Relaxed structures: SrNi3Si2

One point defect at a time was put into SrNi3Si2: Ni vacancy (7-fold site); Sr vacancy; B interstitial. The perfect cell has 36 atoms. Its lattice was held, and the atoms relaxed.

SrNi3Si2 (P63/mmc), relaxed in r2SCAN+rVV10:
{"group": "P6_3/mmc", "cell": {"a": 3.92, "c": 14.077}, "sites": [["Ni", "2a", 0, 0, 0], ["Ni", "4f", "1/3", "2/3", 0.0772], ["Si", "4f", "1/3", "2/3", 0.5867], ["Sr", "2b", 0, 0, 0.25]]}

A neutral Ni vacancy (7-fold site) in SrNi3Si2 (P63/mmc), 36-atom cell, relaxed in r2SCAN:
{"group": "P31m", "cell": {"a": 6.804, "c": 14.152}, "sites": [["Ni", "1a", 0, 0, 0.4201], ["Ni", "2b", "1/3", "2/3", 0.0725], ["Ni", "2b", "1/3", "2/3", 0.4226], ["Ni", "3c", 0, 0.3342, 0.5761], ["Ni", "3c", 0, 0.3344, 0.9229], ["Ni", "3c", 0, 0.6675, 0.4991], ["Ni", "3c", 0, 0.6773, 0.0058], ["Si", "1a", 0, 0, 0.5837], ["Si", "1a", 0, 0, 0.9329], ["Si", "2b", "1/3", "2/3", 0.5862], ["Si", "2b", "1/3", "2/3", 0.911], ["Si", "3c", 0, 0.3295, 0.0837], ["Si", "3c", 0, 0.3328, 0.4127], ["Sr", "3c", 0, 0.6617, 0.2484], ["Sr", "3c", 0, 0.672, 0.7514]]}

A neutral Ni vacancy (7-fold site) in SrNi3Si2 (P63/mmc), 36-atom cell, relaxed in PBEsol:
{"group": "P31m", "cell": {"a": 6.788, "c": 13.978}, "sites": [["Ni", "1a", 0, 0, 0.4183], ["Ni", "2b", "1/3", "2/3", 0.0748], ["Ni", "2b", "1/3", "2/3", 0.4211], ["Ni", "3c", 0, 0.334, 0.921], ["Ni", "3c", 0, 0.3342, 0.5779], ["Ni", "3c", 0, 0.6676, 0.4992], ["Ni", "3c", 0, 0.6757, 0.0053], ["Si", "1a", 0, 0, 0.5838], ["Si", "1a", 0, 0, 0.934], ["Si", "2b", "1/3", "2/3", 0.5867], ["Si", "2b", "1/3", "2/3", 0.911], ["Si", "3c", 0, 0.3265, 0.0838], ["Si", "3c", 0, 0.3327, 0.4123], ["Sr", "3c", 0, 0.6611, 0.2485], ["Sr", "3c", 0, 0.6721, 0.7514]]}

A neutral Ni vacancy (7-fold site) in SrNi3Si2 (P63/mmc), 36-atom cell, relaxed in r2SCAN+rVV10:
{"group": "P31m", "cell": {"a": 6.789, "c": 14.077}, "sites": [["Ni", "1a", 0, 0, 0.4198], ["Ni", "2b", "1/3", "2/3", 0.0727], ["Ni", "2b", "1/3", "2/3", 0.4224], ["Ni", "3c", 0, 0.3343, 0.5764], ["Ni", "3c", 0, 0.3345, 0.9226], ["Ni", "3c", 0, 0.6676, 0.4992], ["Ni", "3c", 0, 0.6768, 0.0056], ["Si", "1a", 0, 0, 0.5841], ["Si", "1a", 0, 0, 0.9328], ["Si", "2b", "1/3", "2/3", 0.5868], ["Si", "2b", "1/3", "2/3", 0.9106], ["Si", "3c", 0, 0.3283, 0.0841], ["Si", "3c", 0, 0.3328, 0.4123], ["Sr", "3c", 0, 0.6615, 0.2484], ["Sr", "3c", 0, 0.6722, 0.7514]]}

A neutral Sr vacancy in SrNi3Si2 (P63/mmc), 36-atom cell, relaxed in r2SCAN:
{"group": "P-62m", "cell": {"a": 6.804, "c": 14.152}, "sites": [["Ni", "2e", 0, 0, 0.2441], ["Ni", "4h", "1/3", "2/3", 0.2492], ["Ni", "6i", 0, 0.3393, 0.1749], ["Ni", "6i", 0, 0.6672, 0.3267], ["Si", "6i", 0, 0.3336, 0.3371], ["Si", "6i", 0, 0.6746, 0.1641], ["Sr", "1b", 0, 0, 0.5], ["Sr", "2c", "1/3", "2/3", 0], ["Sr", "2d", "1/3", "2/3", 0.5]]}

A neutral Sr vacancy in SrNi3Si2 (P63/mmc), 36-atom cell, relaxed in PBEsol:
{"group": "P-62m", "cell": {"a": 6.788, "c": 13.978}, "sites": [["Ni", "2e", 0, 0, 0.2439], ["Ni", "4h", "1/3", "2/3", 0.2491], ["Ni", "6i", 0, 0.3397, 0.1728], ["Ni", "6i", 0, 0.6673, 0.3282], ["Si", "6i", 0, 0.3337, 0.3373], ["Si", "6i", 0, 0.675, 0.1636], ["Sr", "1b", 0, 0, 0.5], ["Sr", "2c", "1/3", "2/3", 0], ["Sr", "2d", "1/3", "2/3", 0.5]]}

A neutral Sr vacancy in SrNi3Si2 (P63/mmc), 36-atom cell, relaxed in r2SCAN+rVV10:
{"group": "P-62m", "cell": {"a": 6.789, "c": 14.077}, "sites": [["Ni", "2e", 0, 0, 0.2441], ["Ni", "4h", "1/3", "2/3", 0.2491], ["Ni", "6i", 0, 0.3397, 0.1744], ["Ni", "6i", 0, 0.6672, 0.3266], ["Si", "6i", 0, 0.3336, 0.3374], ["Si", "6i", 0, 0.6754, 0.1632], ["Sr", "1b", 0, 0, 0.5], ["Sr", "2c", "1/3", "2/3", 0], ["Sr", "2d", "1/3", "2/3", 0.5]]}

A neutral B interstitial in SrNi3Si2 (P63/mmc), 36-atom cell, relaxed in r2SCAN:
{"group": "P31m", "cell": {"a": 6.804, "c": 14.152}, "sites": [["B", "1a", 0, 0, 0.5909], ["Ni", "1a", 0, 0, 0.0048], ["Ni", "1a", 0, 0, 0.462], ["Ni", "2b", "1/3", "2/3", 0.0039], ["Ni", "2b", "1/3", "2/3", 0.5049], ["Ni", "3c", 0, 0.3326, 0.0807], ["Ni", "3c", 0, 0.3369, 0.4217], ["Ni", "3c", 0, 0.6692, 0.9269], ["Ni", "3c", 0, 0.6973, 0.5764], ["Si", "3c", 0, 0.3388, 0.9183], ["Si", "3c", 0, 0.3555, 0.588], ["Si", "3c", 0, 0.6626, 0.4123], ["Si", "3c", 0, 0.6651, 0.0892], ["Sr", "1a", 0, 0, 0.2448], ["Sr", "1a", 0, 0, 0.7728], ["Sr", "2b", "1/3", "2/3", 0.2512], ["Sr", "2b", "1/3", "2/3", 0.7536]]}

A neutral B interstitial in SrNi3Si2 (P63/mmc), 36-atom cell, relaxed in PBEsol:
{"group": "P31m", "cell": {"a": 6.788, "c": 13.978}, "sites": [["B", "1a", 0, 0, 0.5921], ["Ni", "1a", 0, 0, 0.005], ["Ni", "1a", 0, 0, 0.461], ["Ni", "2b", "1/3", "2/3", 0.004], ["Ni", "2b", "1/3", "2/3", 0.5049], ["Ni", "3c", 0, 0.3325, 0.0824], ["Ni", "3c", 0, 0.3372, 0.4199], ["Ni", "3c", 0, 0.6694, 0.9255], ["Ni", "3c", 0, 0.6983, 0.5778], ["Si", "3c", 0, 0.339, 0.9179], ["Si", "3c", 0, 0.3569, 0.5883], ["Si", "3c", 0, 0.663, 0.4117], ["Si", "3c", 0, 0.6649, 0.0898], ["Sr", "1a", 0, 0, 0.2443], ["Sr", "1a", 0, 0, 0.7735], ["Sr", "2b", "1/3", "2/3", 0.2512], ["Sr", "2b", "1/3", "2/3", 0.7537]]}

A neutral B interstitial in SrNi3Si2 (P63/mmc), 36-atom cell, relaxed in r2SCAN+rVV10:
{"group": "P31m", "cell": {"a": 6.789, "c": 14.077}, "sites": [["B", "1a", 0, 0, 0.5911], ["Ni", "1a", 0, 0, 0.0049], ["Ni", "1a", 0, 0, 0.4618], ["Ni", "2b", "1/3", "2/3", 0.0039], ["Ni", "2b", "1/3", "2/3", 0.5047], ["Ni", "3c", 0, 0.3325, 0.081], ["Ni", "3c", 0, 0.3368, 0.4215], ["Ni", "3c", 0, 0.6693, 0.9267], ["Ni", "3c", 0, 0.697, 0.5765], ["Si", "3c", 0, 0.3389, 0.9179], ["Si", "3c", 0, 0.3554, 0.5886], ["Si", "3c", 0, 0.6625, 0.4118], ["Si", "3c", 0, 0.665, 0.0897], ["Sr", "1a", 0, 0, 0.2449], ["Sr", "1a", 0, 0, 0.7728], ["Sr", "2b", "1/3", "2/3", 0.2512], ["Sr", "2b", "1/3", "2/3", 0.7536]]}
